Relaxed structures: K4CdAs2

In K4CdAs2, every As atom was replaced by P or Sb. Each began in the structure of K4CdAs2, and the atoms and the lattice relaxed within its symmetry.

K4CdAs2 (R-3m), relaxed in PBEsol (Quantum ESPRESSO):
{"group": "R-3m", "cell": {"a": 5.717, "c": 27.56}, "sites": [["As", "6c", 0, 0, 0.0899], ["Cd", "3a", 0, 0, 0], ["K", "6c", 0, 0, 0.2081], ["K", "6c", 0, 0, 0.3916]]}

K4CdAs2 (R-3m), relaxed in LDA (CP2K):
{"group": "R-3m", "cell": {"a": 5.613, "c": 27.194}, "sites": [["As", "6c", 0, 0, 0.0907], ["Cd", "3a", 0, 0, 0], ["K", "6c", 0, 0, 0.2081], ["K", "6c", 0, 0, 0.3915]]}

K4CdP2 (R-3m), relaxed in LAK (VASP):
{"group": "R-3m", "cell": {"a": 5.668, "c": 27.303}, "sites": [["Cd", "3a", 0, 0, 0], ["K", "6c", 0, 0, 0.2072], ["K", "6c", 0, 0, 0.3962], ["P", "6c", 0, 0, 0.0892]]}

K4CdP2 (R-3m), relaxed in LDA (CP2K):
{"group": "R-3m", "cell": {"a": 5.523, "c": 26.495}, "sites": [["Cd", "3a", 0, 0, 0], ["K", "6c", 0, 0, 0.208], ["K", "6c", 0, 0, 0.3921], ["P", "6c", 0, 0, 0.0896]]}

K4CdSb2 (R-3m), relaxed in PBEsol (Quantum ESPRESSO):
{"group": "R-3m", "cell": {"a": 5.959, "c": 29.355}, "sites": [["Cd", "3a", 0, 0, 0], ["K", "6c", 0, 0, 0.2083], ["K", "6c", 0, 0, 0.3885], ["Sb", "6c", 0, 0, 0.09]]}

K4CdSb2 (R-3m), relaxed in LAK (VASP):
{"group": "R-3m", "cell": {"a": 6.088, "c": 30.171}, "sites": [["Cd", "3a", 0, 0, 0], ["K", "6c", 0, 0, 0.2075], ["K", "6c", 0, 0, 0.392], ["Sb", "6c", 0, 0, 0.0901]]}

K4CdSb2 (R-3m), relaxed in LDA (CP2K):
{"group": "R-3m", "cell": {"a": 5.872, "c": 29.023}, "sites": [["Cd", "3a", 0, 0, 0], ["K", "6c", 0, 0, 0.2084], ["K", "6c", 0, 0, 0.3876], ["Sb", "6c", 0, 0, 0.0906]]}

K4CdSb2 (R-3m), held on the lattice of K4CdAs2, relaxed in r2SCAN (VASP):
{"group": "R-3m", "cell": {"a": 5.785, "c": 27.848}, "sites": [["Cd", "3a", 0, 0, 0], ["K", "6c", 0, 0, 0.2112], ["K", "6c", 0, 0, 0.3863], ["Sb", "6c", 0, 0, 0.0932]]}

K4CdSb2 (R-3m), held on the lattice of K4CdAs2, relaxed in PBEsol (Quantum ESPRESSO):
{"group": "R-3m", "cell": {"a": 5.715, "c": 27.559}, "sites": [["Cd", "3a", 0, 0, 0], ["K", "6c", 0, 0, 0.2115], ["K", "6c", 0, 0, 0.3867], ["Sb", "6c", 0, 0, 0.0938]]}

K4CdSb2 (R-3m), held on the lattice of K4CdAs2, relaxed in LAK (VASP):
{"group": "R-3m", "cell": {"a": 5.791, "c": 28.178}, "sites": [["Cd", "3a", 0, 0, 0], ["K", "6c", 0, 0, 0.2104], ["K", "6c", 0, 0, 0.3885], ["Sb", "6c", 0, 0, 0.0937]]}

K4CdSb2 (R-3m), held on the lattice of K4CdAs2, relaxed in LDA (CP2K):
{"group": "R-3m", "cell": {"a": 5.613, "c": 27.195}, "sites": [["Cd", "3a", 0, 0, 0], ["K", "6c", 0, 0, 0.2119], ["K", "6c", 0, 0, 0.3854], ["Sb", "6c", 0, 0, 0.0945]]}
